Relaxed structures: LiMg2Ag

A uniaxial stress strained LiMg2Ag along [111]. Positive strain is tensile. The atoms and the rest of the lattice relaxed, so that the only stress is the imposed one.

LiMg2Ag (Fm-3m), relaxed in r2SCAN (VASP):
{"group": "Fm-3m", "cell": {"a": 6.625}, "sites": [["Ag", "4a", 0, 0, 0], ["Li", "4b", 0, 0, 0.5], ["Mg", "8c", 0.25, 0.25, 0.25]]}

LiMg2Ag (Fm-3m), relaxed in PW91 (VASP):
{"group": "Fm-3m", "cell": {"a": 6.675}, "sites": [["Ag", "4a", 0, 0, 0], ["Li", "4b", 0, 0, 0.5], ["Mg", "8c", 0.25, 0.25, 0.25]]}

LiMg2Ag (Fm-3m), relaxed in r2SCAN+D4 (VASP):
{"group": "Fm-3m", "cell": {"a": 6.606}, "sites": [["Ag", "4a", 0, 0, 0], ["Li", "4b", 0, 0, 0.5], ["Mg", "8c", 0.25, 0.25, 0.25]]}

LiMg2Ag (Fm-3m), relaxed in PBEsol (SIESTA):
{"group": "Fm-3m", "cell": {"a": 6.586}, "sites": [["Ag", "4a", 0, 0, 0], ["Li", "4b", 0, 0, 0.5], ["Mg", "8c", 0.25, 0.25, 0.25]]}

LiMg2Ag (Fm-3m), -0.75% uniaxial strain along [111], relaxed in r2SCAN (VASP):
{"group": "R-3m", "cell": {"a": 4.689, "c": 11.388}, "sites": [["Ag", "3a", 0, 0, 0], ["Li", "3b", 0, 0, 0.5], ["Mg", "6c", 0, 0, 0.25]]}

LiMg2Ag (Fm-3m), -0.75% uniaxial strain along [111], relaxed in PBE (GPAW):
{"group": "R-3m", "cell": {"a": 4.728, "c": 11.481}, "sites": [["Ag", "3a", 0, 0, 0], ["Li", "3b", 0, 0, 0.5], ["Mg", "6c", 0, 0, 0.25]]}

LiMg2Ag (Fm-3m), -0.75% uniaxial strain along [111], relaxed in PW91 (VASP):
{"group": "R-3m", "cell": {"a": 4.725, "c": 11.475}, "sites": [["Ag", "3a", 0, 0, 0], ["Li", "3b", 0, 0, 0.5], ["Mg", "6c", 0, 0, 0.25]]}

LiMg2Ag (Fm-3m), -0.75% uniaxial strain along [111], relaxed in PBEsol (SIESTA):
{"group": "R-3m", "cell": {"a": 4.662, "c": 11.321}, "sites": [["Ag", "3a", 0, 0, 0], ["Li", "3b", 0, 0, 0.5], ["Mg", "6c", 0, 0, 0.2502]]}

LiMg2Ag (Fm-3m), +0.75% uniaxial strain along [111], relaxed in r2SCAN (VASP):
{"group": "R-3m", "cell": {"a": 4.679, "c": 11.56}, "sites": [["Ag", "3a", 0, 0, 0], ["Li", "3b", 0, 0, 0.5], ["Mg", "6c", 0, 0, 0.25]]}

LiMg2Ag (Fm-3m), +0.75% uniaxial strain along [111], relaxed in PBE (GPAW):
{"group": "R-3m", "cell": {"a": 4.717, "c": 11.655}, "sites": [["Ag", "3a", 0, 0, 0], ["Li", "3b", 0, 0, 0.5], ["Mg", "6c", 0, 0, 0.25]]}

LiMg2Ag (Fm-3m), +0.75% uniaxial strain along [111], relaxed in PW91 (VASP):
{"group": "R-3m", "cell": {"a": 4.714, "c": 11.648}, "sites": [["Ag", "3a", 0, 0, 0], ["Li", "3b", 0, 0, 0.5], ["Mg", "6c", 0, 0, 0.25]]}

LiMg2Ag (Fm-3m), +0.75% uniaxial strain along [111], relaxed in PBEsol (SIESTA):
{"group": "R-3m", "cell": {"a": 4.652, "c": 11.492}, "sites": [["Ag", "3a", 0, 0, 0], ["Li", "3b", 0, 0, 0.5], ["Mg", "6c", 0, 0, 0.2501]]}

LiMg2Ag (Fm-3m), +1.5% uniaxial strain along [111], relaxed in r2SCAN (VASP):
{"group": "R-3m", "cell": {"a": 4.673, "c": 11.646}, "sites": [["Ag", "3a", 0, 0, 0], ["Li", "3b", 0, 0, 0.5], ["Mg", "6c", 0, 0, 0.2501]]}

LiMg2Ag (Fm-3m), +1.5% uniaxial strain along [111], relaxed in PBE (GPAW):
{"group": "R-3m", "cell": {"a": 4.711, "c": 11.741}, "sites": [["Ag", "3a", 0, 0, 0], ["Li", "3b", 0, 0, 0.5], ["Mg", "6c", 0, 0, 0.2501]]}

LiMg2Ag (Fm-3m), +1.5% uniaxial strain along [111], relaxed in PW91 (VASP):
{"group": "R-3m", "cell": {"a": 4.709, "c": 11.735}, "sites": [["Ag", "3a", 0, 0, 0], ["Li", "3b", 0, 0, 0.5], ["Mg", "6c", 0, 0, 0.2501]]}

LiMg2Ag (Fm-3m), +1.5% uniaxial strain along [111], relaxed in r2SCAN+D4 (VASP):
{"group": "R-3m", "cell": {"a": 4.659, "c": 11.614}, "sites": [["Ag", "3a", 0, 0, 0], ["Li", "3b", 0, 0, 0.5], ["Mg", "6c", 0, 0, 0.2501]]}

LiMg2Ag (Fm-3m), +1.5% uniaxial strain along [111], relaxed in PBEsol (SIESTA):
{"group": "R-3m", "cell": {"a": 4.647, "c": 11.578}, "sites": [["Ag", "3a", 0, 0, 0], ["Li", "3b", 0, 0, 0.5], ["Mg", "6c", 0, 0, 0.25]]}

LiMg2Ag (Fm-3m), +1.5% uniaxial strain along [111], other dimensions held, relaxed in r2SCAN (VASP):
{"group": "R-3m", "cell": {"a": 4.684, "c": 11.646}, "sites": [["Ag", "3a", 0, 0, 0], ["Li", "3b", 0, 0, 0.5], ["Mg", "6c", 0, 0, 0.2501]]}

LiMg2Ag (Fm-3m), +1.5% uniaxial strain along [111], other dimensions held, relaxed in PBE (GPAW):
{"group": "R-3m", "cell": {"a": 4.723, "c": 11.741}, "sites": [["Ag", "3a", 0, 0, 0], ["Li", "3b", 0, 0, 0.5], ["Mg", "6c", 0, 0, 0.2501]]}

LiMg2Ag (Fm-3m), +1.5% uniaxial strain along [111], other dimensions held, relaxed in PW91 (VASP):
{"group": "R-3m", "cell": {"a": 4.72, "c": 11.735}, "sites": [["Ag", "3a", 0, 0, 0], ["Li", "3b", 0, 0, 0.5], ["Mg", "6c", 0, 0, 0.2501]]}

LiMg2Ag (Fm-3m), +1.5% uniaxial strain along [111], other dimensions held, relaxed in PBEsol (SIESTA):
{"group": "R-3m", "cell": {"a": 4.657, "c": 11.578}, "sites": [["Ag", "3a", 0, 0, 0], ["Li", "3b", 0, 0, 0.5], ["Mg", "6c", 0, 0, 0.25]]}
